Relaxed structures: MgC2

In MgC2, a fraction x of the Mg atoms was replaced by Sr. Every composition used one cell of 12 atoms with 4 of these sites, and the atoms and the lattice relaxed.

SrMg3C8 (Cm), unstable to distortion according to a learned potential, relaxed in PBEsol (VASP):
{"group": "Cm", "cell": {"a": 13.761, "b": 3.573, "c": 6.786, "beta": 103.05}, "sites": [["C", "2a", 0.017, 0.5, 0.0993], ["C", "2a", 0.0298, 0, 0.5473], ["C", "2a", 0.2206, 0, 0.3237], ["C", "2a", 0.2316, 0.5, 0.7904], ["C", "2a", 0.2869, 0, 0.2222], ["C", "2a", 0.2968, 0.5, 0.6872], ["C", "2a", 0.4608, 0.5, 0.3904], ["C", "2a", 0.4629, 0, 0.9225], ["Mg", "2a", 0.1216, 0.5, 0.4169], ["Mg", "2a", 0.3683, 0.5, 0.0855], ["Mg", "2a", 0.3818, 0, 0.5905], ["Sr", "2a", 0.1218, 0, 0.9241]]}

SrMg3C8 (Cm), unstable to distortion according to a learned potential, relaxed in r2SCAN (VASP):
{"group": "Cm", "cell": {"a": 13.858, "b": 3.609, "c": 6.848, "beta": 102.91}, "sites": [["C", "2a", 0.0366, 0.5, 0.0796], ["C", "2a", 0.0388, 0, 0.6058], ["C", "2a", 0.2028, 0, 0.3109], ["C", "2a", 0.2139, 0.5, 0.7758], ["C", "2a", 0.2644, 0, 0.2029], ["C", "2a", 0.2805, 0.5, 0.6785], ["C", "2a", 0.4682, 0.5, 0.4563], ["C", "2a", 0.4835, 0, 0.9055], ["Mg", "2a", 0.1212, 0.5, 0.4071], ["Mg", "2a", 0.1313, 0, 0.9075], ["Mg", "2a", 0.3811, 0, 0.5904], ["Sr", "2a", 0.3778, 0.5, 0.0798]]}

SrMgC4 (C2/m), unstable to distortion according to a learned potential, relaxed in HSE06 (VASP):
{"group": "C2/m", "cell": {"a": 13.691, "b": 3.831, "c": 7.2, "beta": 99.49}, "sites": [["C", "4i", 0.0286, 0, 0.0771], ["C", "4i", 0.0354, 0.5, 0.4552], ["C", "4i", 0.2178, 0, 0.6414], ["C", "4i", 0.2298, 0.5, 0.1992], ["Mg", "4i", 0.129, 0, 0.3583], ["Sr", "4i", 0.1214, 0.5, 0.8494]]}

SrMgC4 (C2/m), unstable to distortion according to a learned potential, relaxed in PBEsol (VASP):
{"group": "C2/m", "cell": {"a": 13.542, "b": 3.773, "c": 7.177, "beta": 99.24}, "sites": [["C", "4i", 0.029, 0, 0.0779], ["C", "4i", 0.0362, 0.5, 0.4547], ["C", "4i", 0.219, 0, 0.6414], ["C", "4i", 0.2289, 0.5, 0.1965], ["Mg", "4i", 0.1305, 0, 0.357], ["Sr", "4i", 0.1207, 0.5, 0.8479]]}

SrMgC4 (C2/m), unstable to distortion according to a learned potential, relaxed in r2SCAN (VASP):
{"group": "C2/m", "cell": {"a": 13.707, "b": 3.819, "c": 7.196, "beta": 99.22}, "sites": [["C", "4i", 0.0286, 0, 0.0771], ["C", "4i", 0.0356, 0.5, 0.4552], ["C", "4i", 0.2177, 0, 0.6412], ["C", "4i", 0.2292, 0.5, 0.2], ["Mg", "4i", 0.1292, 0, 0.3578], ["Sr", "4i", 0.1212, 0.5, 0.8493]]}

Sr3MgC8 (Cm), unstable to distortion according to a learned potential, relaxed in PBEsol (VASP):
{"group": "Cm", "cell": {"a": 15.239, "b": 3.895, "c": 7.282, "beta": 107.36}, "sites": [["C", "2a", 0.0385, 0, 0.6182], ["C", "2a", 0.0479, 0.5, 0.9779], ["C", "2a", 0.2036, 0, 0.2733], ["C", "2a", 0.2186, 0.5, 0.7798], ["C", "2a", 0.2678, 0, 0.1973], ["C", "2a", 0.2795, 0.5, 0.6943], ["C", "2a", 0.4708, 0, 0.0086], ["C", "2a", 0.4795, 0.5, 0.4549], ["Mg", "2a", 0.1345, 0, 0.9094], ["Sr", "2a", 0.1111, 0.5, 0.3897], ["Sr", "2a", 0.3654, 0.5, 0.0911], ["Sr", "2a", 0.383, 0, 0.6056]]}

Sr3MgC8 (Cm), unstable to distortion according to a learned potential, relaxed in r2SCAN (VASP):
{"group": "Cm", "cell": {"a": 15.272, "b": 3.943, "c": 7.407, "beta": 107.66}, "sites": [["C", "2a", 0.0196, 0, 0.5448], ["C", "2a", 0.0274, 0.5, 0.9864], ["C", "2a", 0.2198, 0, 0.3041], ["C", "2a", 0.2351, 0.5, 0.8086], ["C", "2a", 0.2806, 0, 0.222], ["C", "2a", 0.2953, 0.5, 0.7257], ["C", "2a", 0.4528, 0, 0.0242], ["C", "2a", 0.4626, 0.5, 0.3826], ["Mg", "2a", 0.3674, 0.5, 0.0929], ["Sr", "2a", 0.1163, 0.5, 0.3914], ["Sr", "2a", 0.135, 0, 0.9076], ["Sr", "2a", 0.3883, 0, 0.6097]]}
